Computed properties of InGa2Al2Sb5 (Cm)

The starting structure is that of AlSb (F-43m), with 2/5 of the Al replaced by Ga and 1/5 of the Al replaced by In in one ordered arrangement.

Method
VASP relaxed the cell in PBE, with PBE PAW potentials (Al, Ga_d, In_d, Sb), a 450 eV cutoff, Gaussian smearing of 0.02 eV. A copy was also relaxed with the machine-learned potential PET-OMAD-S.

Computing times, on virtual CPUs of a shared server
Method | k-points | One run
PBE (VASP) | 6×6×6 | 3.5 min on 4 CPUs
PET-OMAD-S | n/a | under 1 s on 1 CPU
One run is the wall time to compute the 10-atom cell from scratch, at fixed geometry with those k-points, plus any analysis of its bands, orbitals and charges, which differs between methods.

Properties
Property | Method and value
Band gap (eV) | PBE gives 0.20
Formation energy (eV/atom) | PBE gives −0.148, PET-OMAD-S gives −0.105
Volume per atom (Å³) | PBE gives 31.29, PET-OMAD-S gives 29.89
Bulk modulus (GPa) | PET-OMAD-S gives 48

The PBE gap is so narrow that the bands may be crossed or inverted.

Stability
At 0 K, PET-OMAD-S finds no imaginary vibration in a supercell of 80 atoms.

Structure
{"space_group": "Cm (No. 8)", "abc_angstrom": [14.776, 4.459, 10.917], "angles": [90, 119.52, 90], "sites": [["Al", "2a", 0.6024, 0, 0.4025], ["Al", "2a", 0.4031, 0, 0.6081], ["Ga", "2a", 0.9972, 0, 0.9971], ["Ga", "2a", 0.1983, 0, 0.7929], ["In", "2a", 0.7989, 0, 0.1991], ["Sb", "2a", 0.5899, 0, 0.1471], ["Sb", "2a", 0.4089, 0, 0.3657], ["Sb", "2a", 0.2019, 0, 0.5476], ["Sb", "2a", 0.0023, 0, 0.7534], ["Sb", "2a", 0.7972, 0, 0.9365]]}

Al has 4 Sb at 2.68 to 2.71 Å; In has 4 Sb at 2.83 to 2.85 Å; Ga has 4 Sb at 2.69 to 2.71 Å.